Crystal record: Na4Cr3CoO8 (P2/m)

The starting structure is that of Li4Cr3CoO8 (P2/m), with Li replaced by Na.

VASP relaxed the atoms and the lattice in PBE+U, with PBE PAW potentials (O, Na_pv, Cr_pv, Co), a 520 eV cutoff, Gaussian smearing of 0.05 eV, U = 3.7 eV on Cr d, U = 3.32 eV on Co d and 5×4×4 k-points along the computed cell's own vectors. r2SCAN was run once at that geometry, with no U, from the same starting spins. Its potential for Cr has the 3p shell in the core. The spins are collinear and spin–orbit coupling is left out, so no moment has an orbital part. An atom's moment is the part within a sphere round it, so the atoms' moments needn't add up to the cell's. In a test, such moments on V to Ni lay typically 0.2 to 0.4 μB from measured ordered moments. In a test, a search of spin orders like the one below ended with antiparallel spins for three in four known antiferromagnets, and with parallel ones for seven in eight ferromagnets.

Computing times, on virtual CPUs of a shared server
Method | k-points | Work | Runs | Total CPU time
PBE+U (VASP) | 5×4×4 | 1 cell of 16 atoms, relaxed | 14 | 4.3 h
r2SCAN (VASP) | 5×4×4 | 1 cell of 16 atoms, fixed geometry | 1 | 26 min
A total includes any relaxation, mostly from another method's geometry, and further runs for band edges, spin states, other properties or references, whose cells and meshes can differ.

The PBE+U formation energy is against the pure elements, each relaxed by the same method but with no U on Cr or Co. It includes the fitted corrections of Wang et al. (2021) that the Materials Project uses: −0.687 eV for each O, −1.999 eV for each Cr and −1.638 eV for each Co. In a test on known compounds, such values lay typically 0.05 eV per atom from measured enthalpies, and over 0.18 in one case of ten. It doesn't show whether the crystal is stable against other compounds.

Property | Method and value
Net spin moment of the 16-atom cell | PBE+U gives 3.00 μB, r2SCAN gives 3.00 μB
Formation energy | PBE+U gives −2.082 eV/atom
Volume | PBE+U gives 10.45 Å³ per atom

In PBE+U the state given has antiparallel spins that don't cancel, and a gap at the computed k-points. Its spins started with sizes of 4 μB on Cr. The crystal was first relaxed from a start with parallel spins, and two other patterns of signs were then tried at that geometry. The lower lay 8 meV per atom of Cr below the first state, so it was relaxed in its turn and is the one given. The first had parallel spins, with a net moment of 9.00 μB for this cell. So small a difference leaves the true order open. The same was done from high starting moments on Co, which ended 17 meV per atom higher, with up to 3.1 μB on Co. The relaxation kept the symmetry of the atoms and their starting spins. Any distortions of under 0.02 Å were then averaged out.

The crystal is monoclinic (P2/m). Its 16-atom cell in extended XYZ format, in Å:
16
Lattice="5.2019 0 -0.0077 0 5.9978 0 -1.7218 0 5.3639" pbc="T T T"
O 3.49 1.461 1.628
O 3.49 4.537 1.628
O 2.656 0 3.724
O 0.824 0 1.632
O 2.603 2.999 3.754
O -0.01 1.461 3.728
O 0.877 2.999 1.602
O -0.01 4.537 3.728
Na 0 1.478 0
Na 0 4.519 0
Na 2.601 0 -0.004
Na 2.601 2.999 -0.004
Cr -0.861 2.999 2.682
Cr 1.74 1.484 2.678
Cr 1.74 4.514 2.678
Co -0.861 0 2.682

Spin moments in μB, in the same order of atoms:
PBE+U: −0.03 0.00 0.00 0.00 −0.01 −0.03 −0.01 0.00 0.00 0.00 0.00 0.00 2.94 2.94 −2.92 0.03
r2SCAN: −0.01 0.00 0.00 0.00 0.00 −0.01 0.00 0.00 0.00 0.00 0.00 0.00 2.87 2.86 −2.84 0.04